Cubic CuIn5O8 from first principles

The starting structure is that of MgAl2O4 (Fd-3m), with Mg replaced by equal parts of Cu and In and Al replaced by In in one ordered arrangement.

How was it computed?
We optimised the atoms and lattice with plane-wave r2SCAN in VASP, keeping the symmetry. We then ran PBEsol+U (VASP; U = 5.2 eV on Cu d) on the result. For comparison we relaxed it with PBE (GPAW) and the machine-learned potential MACE-MPA-0.

Computing times, on virtual CPUs of a shared server
Method | k-points | One run
r2SCAN (VASP) | 6×6×6 | not given
r2SCAN (GPAW) | 6×6×6 | 6 min on 8 CPUs
PBE (GPAW) | 6×6×6 | 3 min on 8 CPUs
MACE-MPA-0 | n/a | under 1 s on 1 CPU
One run is the wall time to compute the 14-atom cell from scratch, at fixed geometry with those k-points, plus any analysis of its bands, orbitals and charges, which differs between methods.

The density of states is a broadened average over interpolated bands, and can be 20% or more from the value at the Fermi level itself. The orbitals' densities at the program's own Fermi level add up to more than the r2SCAN density of states. Two such values in three are over 10% too low, and some by half. The k-mesh alone can make changes of about 3% in the density of states, so its trend here is hardly resolved. A review of the runs doubts the density of states, as the average over energy may be centred away from the program's own Fermi level.

Where are the atoms?
Cubic, F-43m (No. 216), with a = 9.087 Å
O 16e (0.133, 0.133, 0.367), 16e (0.116, 0.116, 0.884)
Cu 4b (0, 0, 1/2)
In 4d (1/4, 1/4, 3/4), 16e (0.127, 0.127, 0.127)

What is known of its stability?
At 0 K, MACE-MPA-0 finds no imaginary vibration at the zone centre.

What does the calculation predict?
Method | Formation energy (eV/atom) | Volume per atom (Å³) | Bulk modulus (GPa) | Density of states within 0.4 eV of E_F (states/eV per atom)
r2SCAN | −1.623 | 13.40 | n/a | 0.20
PBE | −1.348 | 13.80 | n/a | 0.23
PBEsol+U | n/a | n/a | n/a | 0.14
MACE-MPA-0 | −1.511 | 13.86 | 110 | n/a

It has no band gap in r2SCAN.